Crystal record: Cu2InAlS4 (I-42m)

The starting structure is a calculated one from the Alexandria database (agm004872882).

We optimised the atoms and lattice with plane-wave r2SCAN in VASP, keeping the symmetry. We then ran the hybrid HSE06 (VASP) on the result. For comparison we relaxed it with PBEsol (GPAW) and the machine-learned potential PET-MAD-S 1.6.

Computing times, on virtual CPUs of a shared Intel Xeon server
Method | k-points | One run
r2SCAN (VASP) | 6×6×6 | not given
PBEsol (GPAW) | 6×6×6 | 3 min on 2 CPUs
HSE06 (VASP) | 4×4×4 | not given
PET-MAD-S 1.6 | n/a | under 1 s on 1 CPU
One run is the wall time to compute the 8-atom cell from scratch, at fixed geometry with those k-points, plus any analysis of its bands, orbitals and charges, which differs between methods.

The formation energy's elemental references include the S8 molecule.

The crystal is tetragonal (I-42m). Its primitive cell in fractional coordinates:
a, b, c = 6.592, 6.592, 6.592 Å; α, β, γ = 131.52°, 131.52°, 71°
Al 0.5 0.5 0
S 0.6012 0.6012 0.4644
S 0.3988 0.8633 0
S 0.1367 0.1367 0.5356
S 0.8633 0.3988 0
Cu 0.75 0.25 0.5
Cu 0.25 0.75 0.5
In 0 0 0

Al has 4 S at 2.27 Å; In has 4 S at 2.49 Å; Cu has 4 S at 2.30 Å.

Property | Method and value
Band gap (eV) | r2SCAN gives 0.92, HSE06 gives 1.79, PBEsol gives 0.53
Formation energy (eV/atom) | r2SCAN gives −0.813, PBEsol gives −0.678, PET-MAD-S 1.6 gives −0.826
Volume per atom (Å³) | r2SCAN gives 19.66, PBEsol gives 19.41, PET-MAD-S 1.6 gives 19.69
Bulk modulus (GPa) | PBEsol gives 84, PET-MAD-S 1.6 gives 76
Harmonic-mean electron mass (m_e) | r2SCAN gives 0.199, PBEsol gives 0.133
Harmonic-mean hole mass (m_e) | r2SCAN gives 0.54, PBEsol gives 0.36
Shear modulus (GPa) | PBEsol gives 30, PET-MAD-S 1.6 gives 28

In r2SCAN the gap is direct; the valence edge is mainly Cu d and S p; the conduction edge is mainly In s and S s.

At 0 K, PBEsol finds no imaginary vibration at the zone centre.